Relaxed structures: YCoIn5

In YCoIn5, every Co atom was replaced by Fe, Ni or Ru. Each began in the structure of YCoIn5, and the atoms and the lattice relaxed within its symmetry.

YCoIn5 (P4/mmm), relaxed in TM (VASP):
{"group": "P4/mmm", "cell": {"a": 4.504, "c": 7.393}, "sites": [["Co", "1b", 0, 0, 0.5], ["In", "1c", 0.5, 0.5, 0], ["In", "4i", 0, 0.5, 0.307], ["Y", "1a", 0, 0, 0]]}

YFeIn5 (P4/mmm), spin-polarized, not the ground state, relaxed in r2SCAN (VASP):
{"group": "P4/mmm", "cell": {"a": 4.599, "c": 7.583}, "sites": [["Fe", "1b", 0, 0, 0.5], ["In", "1c", 0.5, 0.5, 0], ["In", "4i", 0, 0.5, 0.3037], ["Y", "1a", 0, 0, 0]]}

YFeIn5 (P4/mmm), spin-polarized, not the ground state, relaxed in PBEsol (VASP):
{"group": "P4/mmm", "cell": {"a": 4.514, "c": 7.43}, "sites": [["Fe", "1b", 0, 0, 0.5], ["In", "1c", 0.5, 0.5, 0], ["In", "4i", 0, 0.5, 0.3071], ["Y", "1a", 0, 0, 0]]}

YNiIn5 (P4/mmm), relaxed in PBEsol (VASP):
{"group": "P4/mmm", "cell": {"a": 4.54, "c": 7.384}, "sites": [["In", "1c", 0.5, 0.5, 0], ["In", "4i", 0, 0.5, 0.3042], ["Ni", "1b", 0, 0, 0.5], ["Y", "1a", 0, 0, 0]]}

YRuIn5 (P4/mmm), relaxed in PBEsol (VASP):
{"group": "P4/mmm", "cell": {"a": 4.581, "c": 7.441}, "sites": [["In", "1c", 0.5, 0.5, 0], ["In", "4i", 0, 0.5, 0.3019], ["Ru", "1b", 0, 0, 0.5], ["Y", "1a", 0, 0, 0]]}

YRuIn5 (P4/mmm), relaxed in TM (VASP):
{"group": "P4/mmm", "cell": {"a": 4.582, "c": 7.451}, "sites": [["In", "1c", 0.5, 0.5, 0], ["In", "4i", 0, 0.5, 0.3016], ["Ru", "1b", 0, 0, 0.5], ["Y", "1a", 0, 0, 0]]}
